Relaxed structures: TaMoP2Cl2

In TaMoP2Cl2, every P atom was replaced by N, As or Sb. Each began in the structure of TaMoP2Cl2, and the atoms and the lattice relaxed within its symmetry.

TaMoAs2Cl2 (P-6m2), held on the lattice of TaMoP2Cl2, relaxed in PBE+D3(BJ) (VASP):
{"group": "P-6m2", "cell": {"a": 3.085, "c": 12.608}, "sites": [["As", "2h", "1/3", "2/3", 0.3537], ["Cl", "2g", 0, 0, 0.1401], ["Mo", "1b", 0, 0, 0.5], ["Ta", "1c", "1/3", "2/3", 0]]}
